Tetragonal HfTiAl2 from first principles

The starting structure is a calculated one from the Alexandria database (agm001196563).

The geometry is from r2SCAN (our DFT code, 500 eV cutoff) under symmetry constraints. Values from PBEsol (our DFT code) follow a separate relaxation.

Computing times, on virtual CPUs of a shared AMD EPYC server
Method | k-points | One run
r2SCAN (our DFT code) | 10×10×10 | 36 s on 1 CPU
PBEsol (our DFT code) | 10×10×10 | 21 s on 1 CPU
r2SCAN-L (VASP) | 10×10×10 | not given
r2SCAN+rVV10 (VASP) | 10×10×10 | not given
HSE06 (our DFT code) | 8×8×8 | 28 s on 4 CPUs
HISS (our DFT code) | 8×8×8 | 35 s on 4 CPUs
PBEsol+DMFT (w2dynamics) | 14×14×14 | not given
One run is the wall time to compute the 4-atom cell from scratch, at fixed geometry with those k-points, plus any analysis of its bands, orbitals and charges, which differs between methods. DMFT's k-points and times are for primitive cells, which can have fewer atoms, and one run covers its bands and all the iterations of its loop.

The plasma energy is the unscreened one, from the bands' slopes on the Fermi surface, which was sampled on a fine grid of its own, and not on the k-mesh. It is not the plasmon's energy, which is shifted by transitions between bands. Among metals that have been measured, Drude fits to optical data mostly come within 10% of such values for simple and noble metals. They are up to about 40% lower for transition metals and their compounds, and lower still for strongly correlated ones. The mean over directions is a root mean square. Spin-orbit coupling can matter with Hf: in tests on metals with 5d elements, it lowered the plasma energy by 5% typically and 17% at most. The resistivity is only the part that phonons cause in a perfect, ordered crystal, by the Boltzmann equation with harmonic phonons and no thermal expansion. In tests, half of 74 compounds measured 1.1 to 2 times r2SCAN's value, or 1.2 to 2.1 times PBEsol's, in part from their defects. A quarter measured more, carbides often several times as much, and a few about a third less than was computed. Spin-orbit coupling is left out, and can matter with Hf: in tests with Ta, W, Re, Ir and Pt, leaving it out put the resistivity 4 to 36% low. The mean over directions is the inverse of the mean conductivity, and is near a polycrystal's value.

Formation energy (eV/atom): r2SCAN gives −0.419, PBEsol gives −0.384
Volume per atom (Å³): r2SCAN gives 17.36, PBEsol gives 17.05
Resistivity from phonons at 300 K (mean over directions), in μΩ cm: r2SCAN gives 18.3, PBEsol gives 23.2
Drude plasma energy (mean over directions), in eV: r2SCAN gives 5.20, PBEsol gives 5.06

It has no band gap in r2SCAN, and the states at the Fermi level are mainly Ti d and Hf d. It has none in HSE06 or HISS either. Dynamical mean-field theory (PBEsol+DMFT in w2dynamics; U = 3.7 eV and J = 0.57 eV on Ti d) describes the paramagnet at 600 K. Such results depend on U and J. The paramagnet is a Fermi liquid. It has a mass enhancement of 1.2 and no large unscreened d moment.

At 0 K, r2SCAN finds no imaginary vibration in a supercell of 108 atoms.

The crystal is tetragonal (P4/mmm). Its primitive cell in JSON:
{"lattice_angstrom": [[4.0958, 0.0, 0.0], [0.0, 4.0958, 0.0], [0.0, 0.0, 4.1388]], "species": ["Al", "Al", "Ti", "Hf"], "fractional": [[0.0, 0.5, 0.5], [0.5, 0.0, 0.5], [0.5, 0.5, 0.0], [0.0, 0.0, 0.0]]}